Pb3SSeTe (P21/m)

The starting structure is a calculated one from the Alexandria database (agm005033427).

HSE06: hybrid DFT (our DFT code), gave the structure
r2SCAN: meta-GGA DFT (our DFT code), relaxed for itself
PET-MAD-S 1.6: machine-learned potential, relaxed for itself

Computing times, on virtual CPUs of a shared AMD EPYC server
Method | k-points | One run
HSE06 (our DFT code) | 3×6×2 | 98 s on 4 CPUs
r2SCAN (our DFT code) | 3×6×2 | 1.7 min on 1 CPU
r2SCAN+rVV10 (our DFT code) | 3×6×2 | 60 s on 1 CPU
mBEEF (VASP) | 3×6×2 | not given
sX-LDA (VASP) | 2×3×1 | not given
PET-MAD-S 1.6 | n/a | under 1 s on 1 CPU
One run is the wall time to compute the 12-atom cell from scratch, at fixed geometry with those k-points, plus any analysis of its bands, orbitals and charges, which differs between methods.

Spin-orbit coupling is left out of the properties listed below, though the crystal holds Pb and Te. The formation energy's elemental references include the S8 molecule.

{"space_group": "P21/m (No. 11)", "abc_angstrom": [8.791, 4.389, 11.067], "angles": [90, 94.45, 90], "sites": [["S", "2e", 0.1359, 0.75, 0.6016], ["Se", "2e", 0.3405, 0.25, 0.9], ["Te", "2e", 0.3611, 0.25, 0.329], ["Pb", "2e", 0.0862, 0.75, 0.3619], ["Pb", "2e", 0.3406, 0.75, 0.0738], ["Pb", "2e", 0.3655, 0.25, 0.6252]]}

Band gap (eV): HSE06 gives 1.42, r2SCAN gives 1.16
Formation energy (eV/atom): HSE06 gives −0.487, r2SCAN gives −0.553, PET-MAD-S 1.6 gives −0.577
Volume per atom (Å³): HSE06 gives 35.47, r2SCAN gives 34.69, PET-MAD-S 1.6 gives 35.23
Bulk modulus (GPa): PET-MAD-S 1.6 gives 18
Harmonic-mean hole mass (m_e): r2SCAN gives 0.46

PBEsol in our DFT code disagrees on the band gap, giving 0.61 eV.

The polar vibrations of monochalcogenides of Ge, Sn or Pb are sensitive to the pseudopotential, the basis and, with a narrow gap or none, the k-mesh. Under one functional, two programs can differ on them by tens of cm⁻¹, and even on whether the cell is stable, so a difference between methods needn't come from the functional. At 0 K, PBEsol in our DFT code finds no imaginary vibration at the zone centre.